Relaxed structures: LaAlO3

Films of LaAlO3 with (100) faces were cut to different thicknesses. Each has the bulk's composition, and bare surfaces. The in-plane lattice was held at the bulk's, and all atoms relaxed.

The (100) surface of LaAlO3 (I4/mcm), 5.4 Å film, relaxed in PBE (VASP):
20
Lattice="5.3873 0 0 0 7.6716 0 0 0 18.0332" pbc="T T F"
O 1.122 0 6.705
O 4.265 3.836 6.705
La 0 1.918 7.503
La 0 5.754 7.503
O 2.694 1.918 7.824
O 2.694 5.754 7.824
Al 2.498 0 7.894
Al 2.889 3.836 7.894
O 4.265 0 8.522
O 1.122 3.836 8.522
O 1.572 0 9.511
O 3.816 3.836 9.511
Al 5.192 0 10.139
Al 0.195 3.836 10.139
O 0 1.918 10.209
O 0 5.754 10.209
La 2.694 1.918 10.53
La 2.694 5.754 10.53
O 3.816 0 11.329
O 1.571 3.836 11.329

The (100) surface of LaAlO3 (I4/mcm), 8.1 Å film, relaxed in PBE (VASP):
30
Lattice="5.3873 0 0 0 7.6716 0 0 0 20.7268" pbc="T T F"
O 1.039 0 6.667
O 4.348 3.836 6.667
La 0 1.918 7.561
La 0 5.754 7.561
O 2.694 1.918 7.668
O 2.694 5.754 7.668
Al 2.496 0 7.772
Al 2.891 3.836 7.772
O 4.208 0 8.655
O 1.179 3.836 8.655
O 1.54 0 9.34
O 3.847 3.836 9.34
Al 0 0 10.363
O 0 1.918 10.363
La 2.694 1.918 10.363
Al 0 3.836 10.363
O 0 5.754 10.363
La 2.694 5.754 10.363
O 3.847 0 11.387
O 1.54 3.836 11.387
O 1.179 0 12.071
O 4.208 3.836 12.071
Al 2.891 0 12.955
Al 2.496 3.836 12.955
O 2.694 1.918 13.059
O 2.694 5.754 13.059
La 0 1.918 13.166
La 0 5.754 13.166
O 4.348 0 14.06
O 1.039 3.836 14.06

The (100) surface of LaAlO3 (I4/mcm), 10.8 Å film, relaxed in PBE (VASP):
40
Lattice="5.3873 0 0 0 7.6716 0 0 0 23.4205" pbc="T T F"
O 1.027 0 6.66
O 4.361 3.836 6.66
La 0 1.918 7.563
La 0 5.754 7.563
O 2.694 1.918 7.656
O 2.694 5.754 7.656
Al 2.488 0 7.765
Al 2.899 3.836 7.765
O 4.196 0 8.678
O 1.192 3.836 8.678
O 1.533 0 9.319
O 3.854 3.836 9.319
Al 5.367 0 10.347
O 0 1.918 10.34
Al 0.02 3.836 10.347
O 0 5.754 10.34
La 2.694 1.918 10.369
La 2.694 5.754 10.369
O 3.828 0 11.464
O 1.559 3.836 11.464
O 1.135 0 11.957
O 4.253 3.836 11.957
Al 2.673 0 13.074
La 0 1.918 13.051
O 2.694 1.918 13.081
Al 2.714 3.836 13.074
La 0 5.754 13.051
O 2.694 5.754 13.081
O 4.227 0 14.102
O 1.16 3.836 14.102
O 1.502 0 14.742
O 3.885 3.836 14.742
Al 5.182 0 15.655
Al 0.206 3.836 15.655
O 0 1.918 15.765
O 0 5.754 15.765
La 2.694 1.918 15.858
La 2.694 5.754 15.858
O 3.72 0 16.76
O 1.667 3.836 16.76
